Orthorhombic Ta2GeSi3 from first principles

Ta2GeSi3 was derived from Ti2GeSi3 (C2221; itself made from TiSi2 by substitution) by replacing Ti by Ta.

How was it computed?
We optimised the atoms and lattice with plane-wave PBEsol in VASP, keeping the symmetry. For comparison we relaxed it with the machine-learned potential MACE-MPA-0.

Computing times, on virtual CPUs of a shared server
Method | k-points | One run
PBEsol (VASP) | 5×5×6 | 3.3 min on 1 CPU
r2SCAN (VASP) | 5×5×6 | 3.9 min on 2 CPUs
MACE-MPA-0 | n/a | under 1 s on 1 CPU
One run is the wall time to compute the 12-atom cell from scratch, at fixed geometry with those k-points, plus any analysis of its bands, orbitals and charges, which differs between methods.

The density of states is a broadened average over interpolated bands, and can be 20% or more from the value at the Fermi level itself.

Where are the atoms?
Orthorhombic, C2221 (No. 20), with a = 8.481 Å, b = 8.697 Å, c = 4.807 Å
Si 4a (0.908, 0, 0), 8c (0.153, 0.248, 0.256)
Ta 4a (0.245, 0, 0), 4b (0, 0.247, 3/4)
Ge 4a (0.599, 0, 0)

What does the calculation predict?
Formation energy (eV/atom): PBEsol gives −0.460, MACE-MPA-0 gives −0.398
Volume per atom (Å³): PBEsol gives 14.77, MACE-MPA-0 gives 14.92
Bulk modulus (GPa): MACE-MPA-0 gives 215
Density of states within 0.4 eV of E_F (states/eV per atom): PBEsol gives 0.33

It has no band gap in PBEsol, and the states at the Fermi level are mainly Ta d.

What is known of its stability?
At 0 K, MACE-MPA-0 finds no imaginary vibration in a supercell of 24 atoms.